Relaxed structures: Y3Pd

Films of Y3Pd with (100) faces were cut to different thicknesses. Each has the bulk's composition, and bare surfaces. The in-plane lattice was held at the bulk's, and all atoms relaxed.

Y3Pd (Pnma), relaxed in PBEsol (GPAW):
{"group": "Pnma", "cell": {"a": 6.949, "b": 9.551, "c": 6.408}, "sites": [["Pd", "4c", 0.1087, 0.75, 0.4454], ["Y", "4c", 0.0245, 0.25, 0.1303], ["Y", "8d", 0.1811, 0.0598, 0.6766]]}

The (100) surface of Y3Pd (Pnma), 3.5 Å film, relaxed in PBEsol (GPAW):
8
Lattice="9.5506 0 0 0 6.4076 0 0 0 15.517" pbc="T T F"
Y 0 0 6.228
Y 4.775 0 6.228
Pd 7.163 0.064 7.758
Y 7.163 2.963 7.758
Y 2.388 3.445 7.759
Pd 2.388 6.344 7.758
Y 0 0 9.289
Y 4.775 0 9.289

The (100) surface of Y3Pd (Pnma), 7.0 Å film, relaxed in PBEsol (GPAW):
16
Lattice="9.5506 0 0 0 6.4076 0 0 0 18.9925" pbc="T T F"
Y 0.319 5.369 6.557
Y 4.456 5.369 6.557
Pd 7.163 0.173 6.996
Y 2.388 2.333 7.526
Pd 2.388 5.944 8.234
Y 7.163 4.18 8.314
Y 5.429 1.131 9.06
Y 8.897 1.131 9.06
Y 0.654 4.335 9.932
Y 4.121 4.335 9.932
Y 2.388 0.976 10.678
Pd 7.163 2.74 10.758
Y 7.163 5.537 11.467
Pd 2.388 3.377 11.997
Y 5.095 2.165 12.435
Y 9.231 2.165 12.435

The (100) surface of Y3Pd (Pnma), 10.4 Å film, relaxed in PBEsol (GPAW):
24
Lattice="9.5506 0 0 0 6.4076 0 0 0 22.4681" pbc="T T F"
Y 0.077 5.549 6.745
Y 4.698 5.549 6.745
Y 7.163 2.922 7.475
Y 2.388 2.133 7.603
Pd 2.388 5.788 8.311
Pd 7.163 5.495 8.365
Y 5.331 0.951 9.447
Y 8.995 0.951 9.447
Y 0.485 4.137 9.761
Y 4.29 4.137 9.761
Pd 7.163 2.973 10.304
Y 2.388 0.864 10.853
Y 7.163 5.544 11.615
Pd 2.388 3.434 12.164
Y 5.261 2.271 12.707
Y 9.065 2.271 12.707
Y 0.556 5.457 13.021
Y 4.22 5.457 13.021
Pd 2.388 0.913 14.103
Pd 7.163 0.62 14.157
Y 7.163 4.274 14.865
Y 2.388 3.485 14.993
Y 4.852 0.858 15.723
Y 9.473 0.858 15.723
